Relaxed structures: Ti7W6O30

In Ti7W6O30, every Ti atom was replaced by Zr, Nb or Hf. Each began in the structure of Ti7W6O30, and the atoms and the lattice relaxed within its symmetry.

Hf7W6O30 (P3), relaxed in BLYP (SIESTA) (doubtful: the result may have an error that comes from the set-up or the analysis):
{"group": "P3", "cell": {"a": 5.514, "c": 23.666}, "sites": [["Hf", "1a", 0, 0, 0.309], ["Hf", "1a", 0, 0, 0.7162], ["Hf", "1a", 0, 0, 0.9852], ["Hf", "1b", "1/3", "2/3", 0.0179], ["Hf", "1b", "1/3", "2/3", 0.2836], ["Hf", "1b", "1/3", "2/3", 0.6898], ["Hf", "1b", "1/3", "2/3", 0.8866], ["O", "3d", 0.0017, 0.5327, 0.4525], ["O", "3d", 0.0779, 0.7763, 0.0561], ["O", "3d", 0.0943, 0.7874, 0.6491], ["O", "3d", 0.0984, 0.3641, 0.9489], ["O", "3d", 0.1211, 0.3584, 0.3502], ["O", "3d", 0.3316, 0.1336, 0.5469], ["O", "3d", 0.337, 0.1009, 0.1563], ["O", "3d", 0.3593, 0.3327, 0.2527], ["O", "3d", 0.3638, 0.0265, 0.7458], ["O", "3d", 0.4093, 0.3875, 0.8404], ["W", "1a", 0, 0, 0.1158], ["W", "1a", 0, 0, 0.5869], ["W", "1b", "1/3", "2/3", 0.4126], ["W", "1c", "2/3", "1/3", 0.2003], ["W", "1c", "2/3", "1/3", 0.4997], ["W", "1c", "2/3", "1/3", 0.8002]]}

Zr7W6O30 (P3), held on the lattice of Ti7W6O30, relaxed in r2SCAN (our DFT code) (doubtful: the result may have an error that comes from the set-up or the analysis):
{"group": "P3", "cell": {"a": 5.157, "c": 23.004}, "sites": [["O", "3d", 0.0007, 0.5945, 0.4532], ["O", "3d", 0.0132, 0.7235, 0.0525], ["O", "3d", 0.0214, 0.7321, 0.6515], ["O", "3d", 0.048, 0.3761, 0.9484], ["O", "3d", 0.0681, 0.3713, 0.3507], ["O", "3d", 0.3325, 0.0702, 0.549], ["O", "3d", 0.3365, 0.0601, 0.154], ["O", "3d", 0.3427, 0.3051, 0.2517], ["O", "3d", 0.3549, 0.3249, 0.8412], ["O", "3d", 0.3806, 0.0112, 0.7473], ["W", "1a", 0, 0, 0.112], ["W", "1a", 0, 0, 0.5895], ["W", "1b", "1/3", "2/3", 0.4123], ["W", "1c", "2/3", "1/3", 0.1984], ["W", "1c", "2/3", "1/3", 0.5008], ["W", "1c", "2/3", "1/3", 0.8024], ["Zr", "1a", 0, 0, 0.3132], ["Zr", "1a", 0, 0, 0.7235], ["Zr", "1a", 0, 0, 0.9789], ["Zr", "1b", "1/3", "2/3", 0.0197], ["Zr", "1b", "1/3", "2/3", 0.2802], ["Zr", "1b", "1/3", "2/3", 0.6849], ["Zr", "1b", "1/3", "2/3", 0.8856]]}

Zr7W6O30 (P3), held on the lattice of Ti7W6O30, relaxed in PBEsol (our DFT code) (doubtful: the result may have an error that comes from the set-up or the analysis):
{"group": "P3", "cell": {"a": 5.163, "c": 22.999}, "sites": [["O", "3d", 0.0004, 0.5881, 0.4531], ["O", "3d", 0.017, 0.7259, 0.0523], ["O", "3d", 0.0255, 0.7347, 0.6522], ["O", "3d", 0.0501, 0.3755, 0.9482], ["O", "3d", 0.0716, 0.369, 0.3503], ["O", "3d", 0.3327, 0.0764, 0.5493], ["O", "3d", 0.3367, 0.0649, 0.1537], ["O", "3d", 0.3437, 0.3067, 0.2515], ["O", "3d", 0.3562, 0.3272, 0.8417], ["O", "3d", 0.3801, 0.0118, 0.7476], ["W", "1a", 0, 0, 0.1114], ["W", "1a", 0, 0, 0.5904], ["W", "1b", "1/3", "2/3", 0.4116], ["W", "1c", "2/3", "1/3", 0.1984], ["W", "1c", "2/3", "1/3", 0.501], ["W", "1c", "2/3", "1/3", 0.8025], ["Zr", "1a", 0, 0, 0.3115], ["Zr", "1a", 0, 0, 0.7233], ["Zr", "1a", 0, 0, 0.9793], ["Zr", "1b", "1/3", "2/3", 0.0185], ["Zr", "1b", "1/3", "2/3", 0.2807], ["Zr", "1b", "1/3", "2/3", 0.6865], ["Zr", "1b", "1/3", "2/3", 0.8854]]}

Zr7W6O30 (P3), held on the lattice of Ti7W6O30, relaxed in vdW-DF3-opt1 (Quantum ESPRESSO) (doubtful: the result may have an error that comes from the set-up or the analysis):
{"group": "P3", "cell": {"a": 5.137, "c": 23.025}, "sites": [["O", "3d", 0.0004, 0.6032, 0.4533], ["O", "3d", 0.0054, 0.7169, 0.0514], ["O", "3d", 0.0109, 0.7244, 0.6527], ["O", "3d", 0.0435, 0.3778, 0.9482], ["O", "3d", 0.0604, 0.3731, 0.3502], ["O", "3d", 0.333, 0.0616, 0.5496], ["O", "3d", 0.3361, 0.0534, 0.1535], ["O", "3d", 0.3391, 0.3009, 0.2517], ["O", "3d", 0.3477, 0.3188, 0.8417], ["O", "3d", 0.382, 0.0075, 0.7476], ["W", "1a", 0, 0, 0.1108], ["W", "1a", 0, 0, 0.5907], ["W", "1b", "1/3", "2/3", 0.4117], ["W", "1c", "2/3", "1/3", 0.1985], ["W", "1c", "2/3", "1/3", 0.5012], ["W", "1c", "2/3", "1/3", 0.8025], ["Zr", "1a", 0, 0, 0.3137], ["Zr", "1a", 0, 0, 0.7248], ["Zr", "1a", 0, 0, 0.9779], ["Zr", "1b", "1/3", "2/3", 0.0192], ["Zr", "1b", "1/3", "2/3", 0.2797], ["Zr", "1b", "1/3", "2/3", 0.6844], ["Zr", "1b", "1/3", "2/3", 0.8854]]}

Zr7W6O30 (P3), held on the lattice of Ti7W6O30, relaxed in r2SCAN+rVV10 (our DFT code) (doubtful: the result may have an error that comes from the set-up or the analysis):
{"group": "P3", "cell": {"a": 5.123, "c": 22.919}, "sites": [["O", "3d", 0.0007, 0.6022, 0.4533], ["O", "3d", 0.0049, 0.7175, 0.0519], ["O", "3d", 0.0109, 0.7252, 0.6521], ["O", "3d", 0.0431, 0.3783, 0.9483], ["O", "3d", 0.061, 0.3742, 0.3506], ["O", "3d", 0.3325, 0.0624, 0.5493], ["O", "3d", 0.3363, 0.0537, 0.1537], ["O", "3d", 0.34, 0.3007, 0.2517], ["O", "3d", 0.3488, 0.3177, 0.8413], ["O", "3d", 0.3829, 0.0083, 0.7474], ["W", "1a", 0, 0, 0.1115], ["W", "1a", 0, 0, 0.5899], ["W", "1b", "1/3", "2/3", 0.4123], ["W", "1c", "2/3", "1/3", 0.1983], ["W", "1c", "2/3", "1/3", 0.5011], ["W", "1c", "2/3", "1/3", 0.8025], ["Zr", "1a", 0, 0, 0.3145], ["Zr", "1a", 0, 0, 0.7249], ["Zr", "1a", 0, 0, 0.9778], ["Zr", "1b", "1/3", "2/3", 0.0201], ["Zr", "1b", "1/3", "2/3", 0.2794], ["Zr", "1b", "1/3", "2/3", 0.6835], ["Zr", "1b", "1/3", "2/3", 0.8853]]}

Zr7W6O30 (P3), held on the lattice of Ti7W6O30, relaxed in HSE06 (our DFT code) (doubtful: the result may have an error that comes from the set-up or the analysis):
{"group": "P3", "cell": {"a": 5.167, "c": 23.029}, "sites": [["O", "3d", 0.0007, 0.5828, 0.4528], ["O", "3d", 0.0221, 0.7308, 0.0528], ["O", "3d", 0.0333, 0.7408, 0.6515], ["O", "3d", 0.0539, 0.3745, 0.9485], ["O", "3d", 0.0767, 0.3688, 0.3504], ["O", "3d", 0.3326, 0.0823, 0.549], ["O", "3d", 0.3367, 0.0689, 0.1541], ["O", "3d", 0.3454, 0.3092, 0.2518], ["O", "3d", 0.3617, 0.3325, 0.8411], ["O", "3d", 0.3785, 0.0142, 0.7473], ["W", "1a", 0, 0, 0.1124], ["W", "1a", 0, 0, 0.5894], ["W", "1b", "1/3", "2/3", 0.412], ["W", "1c", "2/3", "1/3", 0.1985], ["W", "1c", "2/3", "1/3", 0.5006], ["W", "1c", "2/3", "1/3", 0.8025], ["Zr", "1a", 0, 0, 0.3116], ["Zr", "1a", 0, 0, 0.7221], ["Zr", "1a", 0, 0, 0.9801], ["Zr", "1b", "1/3", "2/3", 0.0189], ["Zr", "1b", "1/3", "2/3", 0.281], ["Zr", "1b", "1/3", "2/3", 0.6867], ["Zr", "1b", "1/3", "2/3", 0.886]]}

Zr7W6O30 (P3), held on the lattice of Ti7W6O30, relaxed in BLYP (SIESTA) (doubtful: the result may have an error that comes from the set-up or the analysis):
{"group": "P3", "cell": {"a": 5.272, "c": 23.445}, "sites": [["O", "3d", 0.0009, 0.5879, 0.453], ["O", "3d", 0.0239, 0.7303, 0.0538], ["O", "3d", 0.0363, 0.7405, 0.65], ["O", "3d", 0.054, 0.3725, 0.9485], ["O", "3d", 0.0754, 0.3668, 0.3511], ["O", "3d", 0.3325, 0.0778, 0.548], ["O", "3d", 0.3364, 0.0658, 0.1547], ["O", "3d", 0.3458, 0.312, 0.2519], ["O", "3d", 0.3641, 0.3374, 0.8412], ["O", "3d", 0.3748, 0.0142, 0.7471], ["W", "1a", 0, 0, 0.1129], ["W", "1a", 0, 0, 0.5885], ["W", "1b", "1/3", "2/3", 0.4123], ["W", "1c", "2/3", "1/3", 0.199], ["W", "1c", "2/3", "1/3", 0.5004], ["W", "1c", "2/3", "1/3", 0.8021], ["Zr", "1a", 0, 0, 0.3123], ["Zr", "1a", 0, 0, 0.721], ["Zr", "1a", 0, 0, 0.9802], ["Zr", "1b", "1/3", "2/3", 0.0197], ["Zr", "1b", "1/3", "2/3", 0.2812], ["Zr", "1b", "1/3", "2/3", 0.6863], ["Zr", "1b", "1/3", "2/3", 0.886]]}
